Zr2TaSnSe8 (Pm)

The starting structure is that of SnSe2 (P-3m1), with 1/2 of the Sn replaced by Zr and 1/4 of the Sn replaced by Ta in one ordered arrangement.

Method
We optimised the atoms and lattice with plane-wave r2SCAN+D3(BJ) in our DFT code, keeping the symmetry. We then ran the hybrid HSE06+D3(BJ) (our DFT code) and the hybrid HISS (our DFT code) on the result. For comparison we relaxed it with rVV10 (our DFT code).

Computing times, on virtual CPUs of a shared AMD EPYC server
Method | k-points | One run
r2SCAN+D3(BJ) (our DFT code) | 4×9×4 | 2.5 min on 2 CPUs
r2SCAN+D3(BJ) (VASP) | 4×9×4 | not given
rVV10 (our DFT code) | 4×9×4 | 2.2 min on 1 CPU
MGGAC (VASP) | 4×9×4 | not given
r2SCAN+D3(BJ)-ATM (our DFT code) | 4×9×4 | 1.9 min on 4 CPUs
HSE06+D3(BJ) (our DFT code) | 4×9×4 | 5.5 min on 8 CPUs
HISS (our DFT code) | 4×9×4 | 4 min on 8 CPUs
One run is the wall time to compute the 12-atom cell from scratch, at fixed geometry with those k-points, plus any analysis of its bands, orbitals and charges, which differs between methods.

HSE06+D3(BJ) tends to make a metal's bands too wide and its moments too large, so a GGA is often nearer to measurement. HISS tends to make a metal's bands too wide and its moments too large, so a GGA is often nearer to measurement. HISS is a doubly range-separated hybrid on PBE, with exact exchange only at middle range. The density of states is a broadened average over interpolated bands, and can be 20% or more from the value at the Fermi level itself.

Structure
The crystal is monoclinic (Pm). Its primitive cell in fractional coordinates:
a, b, c = 9.033, 3.708, 9.027 Å; α, β, γ = 90°, 93.82°, 90°
Se 0.716 0.5 0.5392
Se 0.7925 0.5 0.9537
Se 0.9648 0 0.2909
Se 0.032 0 0.7275
Se 0.1949 0.5 0.0514
Se 0.2898 0.5 0.4501
Se 0.4705 0 0.7892
Se 0.5404 0 0.1978
Zr 0.5009 0 0.4923
Zr 0.7492 0.5 0.2488
Sn 0.2553 0.5 0.7501
Ta 0.9937 0 0.009

Stability
At 0 K, rVV10 finds it unstable, with imaginary vibration at the zone centre (down to 81i cm⁻¹).

Properties
Formation energy (eV/atom): r2SCAN+D3(BJ) gives −1.099, rVV10 gives −0.898
Volume per atom (Å³): r2SCAN+D3(BJ) gives 25.14, rVV10 gives 25.94
Density of states within 0.4 eV of E_F (states/eV per atom): r2SCAN+D3(BJ) gives 0.23, HSE06+D3(BJ) gives 0.18, rVV10 gives 0.29, HISS gives 0.17
Highest phonon at Γ (cm⁻¹): rVV10 gives 235

It has no band gap in r2SCAN+D3(BJ), and the states at the Fermi level are mainly Ta d and Se p. It has none in HSE06+D3(BJ) or HISS either.